Relaxed structures: ZnSi2O5

Films of ZnSi2O5 with (001) faces were cut to different thicknesses. Each has the bulk's composition, and bare surfaces. Indices refer to the conventional cell of the ordered crystal (Cmcm). The in-plane lattice was held at the bulk's, and all atoms relaxed.

ZnSi2O5 (Cmcm), relaxed in r2SCAN (VASP):
{"group": "Cmcm", "cell": {"a": 3.139, "b": 10.012, "c": 9.752}, "sites": [["O", "4c", 0, 0.1742, 0.75], ["O", "8f", 0, 0.0562, 0.1037], ["O", "8f", 0, 0.3324, 0.0598], ["Si", "8f", 0, 0.1078, 0.5761], ["Zn", "4c", 0, 0.191, 0.25]]}

ZnSi2O5 (Cmcm), relaxed in PBEsol (GPAW):
{"group": "Cmcm", "cell": {"a": 3.203, "b": 9.901, "c": 9.728}, "sites": [["O", "4c", 0, 0.1791, 0.75], ["O", "8f", 0, 0.0554, 0.1044], ["O", "8f", 0, 0.3279, 0.058], ["Si", "8f", 0, 0.112, 0.5731], ["Zn", "4c", 0, 0.1911, 0.25]]}

The (001) surface of ZnSi2O5 (Cmcm), 4.9 Å film, relaxed in r2SCAN (VASP):
8
Lattice="3.1391 0 0 -1.5696 5.006 0 0 0 16.7267" pbc="T T F"
O 0 3.452 6.333
Si 1.57 3.96 6.818
O 0 0.517 6.895
Zn 0 1.673 8.363
O 1.57 3.135 8.363
O 0 0.517 9.832
Si 1.57 3.96 9.909
O 0 3.452 10.394

The (001) surface of ZnSi2O5 (Cmcm), 4.9 Å film, relaxed in PBEsol (GPAW):
8
Lattice="3.204 0 0 -1.602 4.9479 0 0 0 16.7267" pbc="T T F"
O 0 3.402 6.338
Si 1.602 3.909 6.812
O 0 0.541 6.87
Zn 0 1.66 8.363
O 1.602 3.063 8.363
O 0 0.541 9.857
Si 1.602 3.909 9.915
O 0 3.402 10.388

The (001) surface of ZnSi2O5 (Cmcm), 9.7 Å film, relaxed in r2SCAN (VASP):
16
Lattice="3.1391 0 0 -1.5696 5.006 0 0 0 21.5905" pbc="T T F"
O 0 3.682 6.271
Si 1.57 4.162 6.793
O 0 0.718 6.912
Zn 0 1.936 8.29
O 1.57 3.32 8.299
O 0 0.591 9.803
O 0 3.323 10.149
Si 1.57 3.95 10.05
O 1.57 1.683 11.442
Si 0 1.056 11.54
O 1.57 4.415 11.788
O 0 1.686 13.292
Zn 1.57 3.07 13.3
O 1.57 4.288 14.678
Si 0 0.844 14.798
O 1.57 1.324 15.32

The (001) surface of ZnSi2O5 (Cmcm), 9.7 Å film, relaxed in PBEsol (GPAW):
16
Lattice="3.204 0 0 -1.602 4.9479 0 0 0 21.5905" pbc="T T F"
O 0 3.386 6.388
O 0 0.538 6.852
Si 1.602 3.909 6.869
Zn 0 1.771 8.227
O 1.602 3.083 8.401
O 0 0.497 9.756
Si 1.602 3.794 10.168
O 0 3.211 10.274
O 1.602 1.737 11.316
Si 0 1.154 11.423
O 1.602 4.451 11.835
O 0 1.865 13.19
Zn 1.602 3.177 13.363
Si 0 1.039 14.721
O 1.602 4.41 14.739
O 1.602 1.562 15.203

The (001) surface of ZnSi2O5 (Cmcm), 14.6 Å film, relaxed in r2SCAN (VASP):
24
Lattice="3.1391 0 0 -1.5696 5.006 0 0 0 26.4543" pbc="T T F"
O 0 3.586 6.269
Si 1.57 4.069 6.789
O 0 0.625 6.901
Zn 0 1.846 8.279
O 1.57 3.229 8.298
O 0 0.512 9.787
Si 1.57 3.879 10.042
O 0 3.269 10.153
O 1.57 1.625 11.377
Si 0 1.011 11.526
O 1.57 4.368 11.793
O 0 1.661 13.227
Zn 1.57 3.014 13.227
O 1.57 4.368 14.661
Si 0 1.011 14.929
O 1.57 1.625 15.077
O 0 3.269 16.301
Si 1.57 3.879 16.413
O 0 0.512 16.667
Zn 0 1.846 18.175
O 1.57 3.229 18.156
O 0 0.625 19.554
Si 1.57 4.069 19.665
O 0 3.586 20.185

The (001) surface of ZnSi2O5 (Cmcm), 14.6 Å film, relaxed in PBEsol (GPAW):
24
Lattice="3.204 0 0 -1.602 4.9479 0 0 0 26.4543" pbc="T T F"
O 0 3.455 6.344
Si 1.602 3.96 6.835
O 0 0.591 6.868
Zn 0 1.8 8.261
O 1.602 3.12 8.362
O 0 0.512 9.78
Si 1.602 3.804 10.113
O 0 3.214 10.223
O 1.602 1.692 11.352
Si 0 1.09 11.492
O 1.602 4.38 11.819
O 0 1.749 13.227
Zn 1.602 3.025 13.227
O 1.602 4.38 14.635
Si 0 1.09 14.962
O 1.602 1.692 15.103
O 0 3.214 16.232
Si 1.602 3.804 16.341
O 0 0.512 16.674
O 1.602 3.12 18.092
Zn 0 1.8 18.193
O 0 0.591 19.586
Si 1.602 3.96 19.619
O 0 3.455 20.11
